Relaxed structures: CoNi2Si6

In CoNi2Si6, every Si atom was replaced by Al, Ge or Sn. Each began in the structure of CoNi2Si6, and the atoms and the lattice relaxed within its symmetry.

CoNi2Si6 (I4/mmm), relaxed in PBEsol (GPAW):
{"group": "I4/mmm", "cell": {"a": 3.79, "c": 16.076}, "sites": [["Co", "2a", 0, 0, 0], ["Ni", "4e", 0, 0, 0.3324], ["Si", "4d", 0, 0.5, 0.25], ["Si", "8g", 0, 0.5, 0.0816]]}

CoNi2Ge6 (I4/mmm), held on the lattice of CoNi2Si6, relaxed in PBEsol (GPAW):
{"group": "I4/mmm", "cell": {"a": 3.79, "c": 16.074}, "sites": [["Co", "2a", 0, 0, 0], ["Ge", "4d", 0, 0.5, 0.25], ["Ge", "8g", 0, 0.5, 0.0822], ["Ni", "4e", 0, 0, 0.3328]]}
